Relaxed structures: ScAuSn

In ScAuSn, every Au atom was replaced by Li, Na or In. Each began in the structure of ScAuSn, and the atoms and the lattice relaxed within its symmetry.

ScAuSn (F-43m), relaxed in PBE (GPAW):
{"group": "F-43m", "cell": {"a": 6.507}, "sites": [["Au", "4c", 0.25, 0.25, 0.25], ["Sc", "4b", 0, 0, 0.5], ["Sn", "4a", 0, 0, 0]]}

ScLiSn (F-43m), relaxed in PBEsol (Quantum ESPRESSO):
{"group": "F-43m", "cell": {"a": 6.239}, "sites": [["Li", "4c", 0.25, 0.25, 0.25], ["Sc", "4b", 0, 0, 0.5], ["Sn", "4a", 0, 0, 0]]}

ScLiSn (F-43m), relaxed in r2SCAN (VASP):
{"group": "F-43m", "cell": {"a": 6.32}, "sites": [["Li", "4c", 0.25, 0.25, 0.25], ["Sc", "4b", 0, 0, 0.5], ["Sn", "4a", 0, 0, 0]]}

ScNaSn (F-43m), unstable to distortion according to a learned potential, relaxed in PBEsol (Quantum ESPRESSO):
{"group": "F-43m", "cell": {"a": 6.688}, "sites": [["Na", "4c", 0.25, 0.25, 0.25], ["Sc", "4b", 0, 0, 0.5], ["Sn", "4a", 0, 0, 0]]}

ScNaSn (F-43m), unstable to distortion according to a learned potential, relaxed in r2SCAN (VASP):
{"group": "F-43m", "cell": {"a": 6.744}, "sites": [["Na", "4c", 0.25, 0.25, 0.25], ["Sc", "4b", 0, 0, 0.5], ["Sn", "4a", 0, 0, 0]]}

ScInSn (F-43m), unstable to distortion according to a learned potential, relaxed in PBEsol (Quantum ESPRESSO):
{"group": "F-43m", "cell": {"a": 6.803}, "sites": [["In", "4c", 0.25, 0.25, 0.25], ["Sc", "4b", 0, 0, 0.5], ["Sn", "4a", 0, 0, 0]]}

ScInSn (F-43m), unstable to distortion according to a learned potential, relaxed in r2SCAN (VASP):
{"group": "F-43m", "cell": {"a": 6.882}, "sites": [["In", "4c", 0.25, 0.25, 0.25], ["Sc", "4b", 0, 0, 0.5], ["Sn", "4a", 0, 0, 0]]}

ScInSn (F-43m), held on the lattice of ScAuSn, relaxed in PBE (GPAW):
{"group": "F-43m", "cell": {"a": 6.507}, "sites": [["In", "4c", 0.25, 0.25, 0.25], ["Sc", "4b", 0, 0, 0.5], ["Sn", "4a", 0, 0, 0]]}

ScInSn (F-43m), held on the lattice of ScAuSn, relaxed in PBEsol (Quantum ESPRESSO):
{"group": "F-43m", "cell": {"a": 6.415}, "sites": [["In", "4c", 0.25, 0.25, 0.25], ["Sc", "4b", 0, 0, 0.5], ["Sn", "4a", 0, 0, 0]]}

ScInSn (F-43m), held on the lattice of ScAuSn, relaxed in r2SCAN (VASP):
{"group": "F-43m", "cell": {"a": 6.467}, "sites": [["In", "4c", 0.25, 0.25, 0.25], ["Sc", "4b", 0, 0, 0.5], ["Sn", "4a", 0, 0, 0]]}
